Computed properties of ReAg (Pm-3m)

This crystal was built from MoAg (Pm-3m; itself made from Mo by substitution) by replacing Mo by Re.

r2SCAN: meta-GGA DFT (our DFT code), gave the structure
PBE: plane-wave DFT (our DFT code), relaxed for itself
PET-OMat-S: machine-learned potential, relaxed for itself
RPBE: plane-wave DFT (GPAW), relaxed for itself

Computing times, on virtual CPUs of a shared Intel Xeon (Granite Rapids) server
Method | k-points | One run
r2SCAN (our DFT code) | 13×13×13 | 11 s on 1 CPU
r2SCAN (GPAW) | 13×13×13 | not given
PBE (our DFT code) | 13×13×13 | 10 s on 1 CPU
RPBE (GPAW) | 13×13×13 | not given
r2SCAN+rVV10 (VASP) | 13×13×13 | not given
PET-OMat-S | n/a | under 1 s on 1 CPU
One run is the wall time to compute the 2-atom cell from scratch, at fixed geometry with those k-points, plus any analysis of its bands, orbitals and charges, which differs between methods.

A machine-learned potential finds that this structure, once disturbed, distorts and gains at least 735 meV per atom. The density of states is a broadened average over interpolated bands, and can be 20% or more from the value at the Fermi level itself. The Fermi velocity is from interpolated bands, which at times puts it 10 to 20% too low.

The crystal is cubic (Pm-3m). Its primitive cell in POSCAR format:
ReAg
1.0
3.1415 0 0
0 3.1415 0
0 0 3.1415
Re Ag
1 1
Direct
0.5 0.5 0.5
0 0 0

At 0 K, PBE finds it unstable against strain, though RPBE finds no imaginary vibration at the zone centre. In r2SCAN it is unstable against its elements.

Formation energy (eV/atom): r2SCAN gives 1.306, PBE gives 1.223, PET-OMat-S gives 1.204, RPBE gives 1.244
Volume per atom (Å³): r2SCAN gives 15.50, PBE gives 15.86, PET-OMat-S gives 15.79, RPBE gives 16.09
Density of states at E_F (states/eV per atom): r2SCAN gives 0.90, PBE gives 0.98, RPBE gives 0.99
Highest phonon at Γ (cm⁻¹): PBE gives 192, PET-OMat-S gives 194, RPBE gives 188
Mean Fermi velocity (10⁵ m/s): r2SCAN gives 5.1, PBE gives 4.9, RPBE gives 4.8

It has no band gap in r2SCAN, and the states at the Fermi level are mainly Re d.